Trigonal MoSn2S4Se2 from first principles

The starting structure is that of SnS2 (P-3m1), with 1/3 of the Sn replaced by Mo and 1/3 of the S replaced by Se in one ordered arrangement.

How was it computed?
Structure relaxed by r2SCAN+rVV10 in the program VASP. Relaxed separately: rev-vdW-DF2 (VASP).

Computing times, on virtual CPUs of a shared Intel Xeon server
Method | k-points | One run
r2SCAN+rVV10 (VASP) | 9×9×2 | not given
rev-vdW-DF2 (VASP) | 9×9×2 | not given
MS1 (VASP) | 9×9×2 | not given
SCAN (VASP) | 9×9×2 | not given
HSE06 (VASP) | 5×5×1 | not given
PBEsol+DMFT (w2dynamics) | 10×10×2 | 8.2 min on 8 CPUs
One run is the wall time to compute the 9-atom cell from scratch, at fixed geometry with those k-points, plus any analysis of its bands, orbitals and charges, which differs between methods. DMFT's k-points and times are for primitive cells, which can have fewer atoms, and one run covers its bands and all the iterations of its loop.

A machine-learned potential finds that this structure, once disturbed, distorts and gains at least 52 meV per atom. The formation energy's elemental references include the S8 molecule. The density of states is a broadened average over interpolated bands, and can be 20% or more from the value at the Fermi level itself.

Where are the atoms?
The crystal is trigonal (P-3m1). Its primitive cell in POSCAR format:
MoSn2S4Se2
1.0
3.6002 0 0
-1.8001 3.1179 0
0 0 17.8823
S Se Mo Sn
4 2 1 2
Direct
0.3333 0.6667 0.2655
0.6667 0.3333 0.4237
0.3333 0.6667 0.5763
0.6667 0.3333 0.7345
0.3333 0.6667 0.9101
0.6667 0.3333 0.0899
0 0 0.5
0 0 0.818
0 0 0.182

What does the calculation predict?
Property | Method and value
Formation energy (eV/atom) | r2SCAN+rVV10 gives −0.480, rev-vdW-DF2 gives −0.419
Volume per atom (Å³) | r2SCAN+rVV10 gives 22.30, rev-vdW-DF2 gives 22.13
Density of states at E_F (states/eV per atom) | r2SCAN+rVV10 gives 0.26, rev-vdW-DF2 gives 0.32

It has no band gap in r2SCAN+rVV10, and the states at the Fermi level are mainly Mo d. Dynamical mean-field theory (PBEsol+DMFT in w2dynamics; U = 3.2 eV and J = 0.53 eV on Mo d; a static U of 3 eV on S p and 3 eV on Se p) describes the paramagnet at 600 K. Such results depend on U and J, and some true Mott insulators stay metals. The paramagnet is a Fermi liquid. It has a mass enhancement of 1.7 and unscreened d moments of up to 0.8 μB.